Relaxed structures: CuAlSSe

The amount of Zn in CuAlSSe was varied, by putting it in place of one Al atom in cells of 32 and 16 atoms. In each cell the atoms and the lattice relaxed.

Zn substituting for Al in CuAlSSe (I212121), 12.5% Zn, relaxed in r2SCAN:
32
Lattice="-5.4292 -5.4046 0 -5.4454 5.4207 0 -5.4373 0.0081 -10.8481" pbc="T T T"
Zn -13.595 1.373 -9.411
Al -8.158 1.365 -9.442
Cu -10.881 4.076 -9.41
Cu -10.873 -1.337 -9.305
S -9.495 -2.676 -8.099
S -12.25 0.002 -8.099
S -6.855 0.004 -8.143
S -9.461 2.727 -8.143
Cu -10.86 1.357 -6.912
Cu -5.456 1.374 -6.912
Al -8.186 -1.347 -6.845
Al -8.13 4.077 -6.845
Se -6.788 -2.7 -5.442
Se -9.495 0.04 -5.396
Se -4.083 0.01 -5.442
Se -6.821 2.691 -5.396
Cu -8.15 -4.047 -3.958
Al -10.873 -1.337 -4.019
Al -5.435 -1.345 -4.016
Cu -8.158 1.365 -3.875
S -4.142 -2.694 -2.699
S -12.186 0.032 -2.743
S -6.729 0.004 -2.699
S -4.129 2.699 -2.743
Cu -8.173 -1.344 -1.508
Cu -2.698 -1.347 -1.508
Al -5.432 -4.075 -1.398
Al -5.438 1.385 -1.398
Se -6.787 -2.68 0
Se -9.512 -0.017 -0.033
Se -4.083 -0.01 0
Se -6.804 2.748 -0.033

Zn substituting for Al in CuAlSSe (I212121), 12.5% Zn, relaxed in PBEsol:
32
Lattice="-5.3754 -5.3676 0 -5.3939 5.3861 0 -5.3846 0.0093 -10.8296" pbc="T T T"
Zn -13.464 1.367 -9.392
Al -8.079 1.358 -9.426
Cu -10.776 4.051 -9.384
Cu -10.767 -1.326 -9.291
S -9.428 -2.669 -8.094
S -12.106 0.018 -8.094
S -6.758 0.002 -8.132
S -9.4 2.714 -8.132
Cu -10.746 1.353 -6.9
Cu -5.413 1.363 -6.9
Al -8.108 -1.341 -6.839
Al -8.051 4.057 -6.839
Se -6.719 -2.709 -5.435
Se -4.046 0.039 -5.435
Se -9.4 0.066 -5.39
Se -6.759 2.65 -5.39
Cu -8.07 -4.019 -3.954
Al -10.767 -1.326 -4.011
Al -5.382 -1.335 -4.006
Cu -8.079 1.358 -3.867
S -4.07 -2.675 -2.691
S -12.097 0.036 -2.738
S -6.695 0.005 -2.691
S -4.062 2.68 -2.738
Cu -8.093 -1.338 -1.506
Cu -2.672 -1.332 -1.506
Al -5.377 -4.049 -1.393
Al -5.388 1.379 -1.393
Se -6.72 -2.632 0
Se -9.411 -0.038 -0.025
Se -4.045 -0.038 0
Se -6.748 2.754 -0.025

Zn substituting for Al in CuAlSSe (I212121), 25% Zn, relaxed in r2SCAN:
16
Lattice="-2.7251 2.7206 5.4317 2.7251 -2.7206 5.4317 5.4058 5.3966 0" pbc="T T T"
Zn 2.708 1.344 1.457
Cu 5.411 4.042 1.457
S 1.355 2.726 2.748
S 3.994 5.391 2.693
Cu -0.035 1.368 3.936
Al 2.654 4.065 4.023
Se 1.367 0.007 5.415
Se -1.37 2.677 5.423
Se 4.05 2.68 5.415
Se 1.336 5.451 5.423
Al 5.411 4.042 6.83
Cu 2.708 1.344 6.959
S 4.104 5.414 8.125
S 1.337 2.682 8.18
Cu 2.727 4.04 9.368
Al 0.038 1.343 9.455

Zn substituting for Al in CuAlSSe (I212121), 25% Zn, relaxed in PBEsol:
16
Lattice="-2.7012 2.7007 5.428 2.7012 -2.7007 5.428 5.3467 5.3456 0" pbc="T T T"
Zn 2.68 1.329 1.463
Cu 5.354 4.002 1.465
S 1.315 2.691 2.737
S 3.975 5.337 2.691
Cu -0.04 1.349 3.933
Al 2.62 4.024 4.02
Se 1.352 0.036 5.409
Se -1.351 2.637 5.423
Se 4.009 2.623 5.409
Se 1.309 5.423 5.423
Al 5.354 4.002 6.829
Cu 2.68 1.329 6.951
S 4.031 5.368 8.119
S 1.345 2.668 8.165
Al 0.039 1.336 9.448
Cu 2.7 4.01 9.361
